Relaxed structures: Si2N2O

Biaxial strain was applied to Si2N2O in the (100) plane. Positive strain is tensile. The atoms and the rest of the lattice relaxed, so that the only stress is the imposed one.

Si2N2O (Cmc21), +1% biaxial strain in the (100) plane, relaxed in PBEsol (VASP):
{"group": "Cmc2_1", "cell": {"a": 8.892, "b": 5.576, "c": 4.916}, "sites": [["N", "8b", 0.222, 0.1228, 0.8865], ["O", "4a", 0, 0.2021, 0.276], ["Si", "8b", 0.1786, 0.1481, 0.2291]]}

Si2N2O (Cmc21), +2% biaxial strain in the (100) plane, relaxed in PBEsol (VASP):
{"group": "Cmc2_1", "cell": {"a": 8.848, "b": 5.631, "c": 4.965}, "sites": [["N", "8b", 0.2253, 0.122, 0.8888], ["O", "4a", 0, 0.1934, 0.2709], ["Si", "8b", 0.1804, 0.1456, 0.2294]]}

Si2N2O (Cmc21), +3% biaxial strain in the (100) plane, relaxed in PBEsol (VASP):
{"group": "Cmc2_1", "cell": {"a": 8.8, "b": 5.687, "c": 5.014}, "sites": [["N", "8b", 0.2285, 0.1215, 0.8909], ["O", "4a", 0, 0.1849, 0.2659], ["Si", "8b", 0.1822, 0.1432, 0.2298]]}

Si2N2O (Cmc21), +3% biaxial strain in the (100) plane, other dimensions held, relaxed in PBEsol (VASP):
{"group": "Cmc2_1", "cell": {"a": 8.931, "b": 5.687, "c": 5.014}, "sites": [["N", "8b", 0.2287, 0.1215, 0.8913], ["O", "4a", 0, 0.1822, 0.2642], ["Si", "8b", 0.181, 0.1438, 0.2303]]}
